Computed properties of LiAgB2S4 (I-4)

LiAgB2S4 was derived from CuBS2 (I-42d) by replacing Cu by Li, then replacing 50% of the Li by Ag in an ordered pattern.

Method
The geometry is from HSE06 (our DFT code, 420 eV cutoff) under symmetry constraints. Values from r2SCAN (our DFT code) and the machine-learned potential PET-OMat-S+D3(BJ) follow a separate relaxation.

Computing times, on virtual CPUs of a shared AMD EPYC server
Method | k-points | One run
HSE06 (our DFT code) | 6×6×6 | 89 s on 2 CPUs
HSE06 (VASP) | 3×3×3 | not given
r2SCAN (our DFT code) | 6×6×6 | 48 s on 1 CPU
rMS-RPBEl (VASP) | 6×6×6 | not given
LAK (VASP) | 6×6×6 | not given
r2SCANh (VASP) | 3×3×3 | not given
PET-OMat-S+D3(BJ) | n/a | under 1 s on 1 CPU
One run is the wall time to compute the 8-atom cell from scratch, at fixed geometry with those k-points, plus any analysis of its bands, orbitals and charges, which differs between methods. Semilocal runs correct the energies, forces and stresses of HSE06 (VASP) and r2SCANh (VASP) for a coarse k-mesh, and a single run's time leaves them out.

The formation energy's elemental references include the S8 molecule.

Properties
Property | HSE06 | r2SCAN | PET-OMat-S+D3(BJ)
Band gap (eV) | 3.03 | 2.37 | n/a
Formation energy (eV/atom) | −0.607 | −0.640 | −0.643
Volume per atom (Å³) | 15.44 | 15.52 | 15.06
Bulk modulus (GPa) | n/a | n/a | 88
Harmonic-mean electron mass (m_e) | n/a | 0.445 | n/a
Harmonic-mean hole mass (m_e) | n/a | 1.08 | n/a

In HSE06 the gap is indirect. The cohesive energies that follow leave out zero-point motion and spin-orbit coupling. Auxiliary-field quantum Monte Carlo (AFQMC, in our DFT code with VASP) gives a cohesive energy of 4.24 ± 0.07 eV/atom at the HSE06 geometry, while PBEsol gives 4.51, r2SCAN gives 4.19, Hartree-Fock gives 2.61 and the RPA on Hartree-Fock's orbitals gives 3.88.

Stability
At 0 K, HSE06 finds no imaginary vibration at the zone centre.

Structure
The crystal is tetragonal (I-4). Its primitive cell in JSON:
{"lattice_angstrom": [[-2.7073, 2.7073, 4.2142], [2.7073, -2.7073, 4.2142], [2.7073, 2.7073, -4.2142]], "species": ["B", "B", "S", "S", "S", "S", "Ag", "Li"], "fractional": [[0.25, 0.75, 0.5], [0.5, 0.5, 0.0], [0.547, 0.6355, 0.4234], [0.3645, 0.7879, 0.9116], [0.2121, 0.1236, 0.5766], [0.8764, 0.453, 0.0884], [0.75, 0.25, 0.5], [0.0, 0.0, 0.0]]}

Li has 4 S at 2.45 Å; Ag has 4 S at 2.52 Å; B has 4 S at 1.94 Å.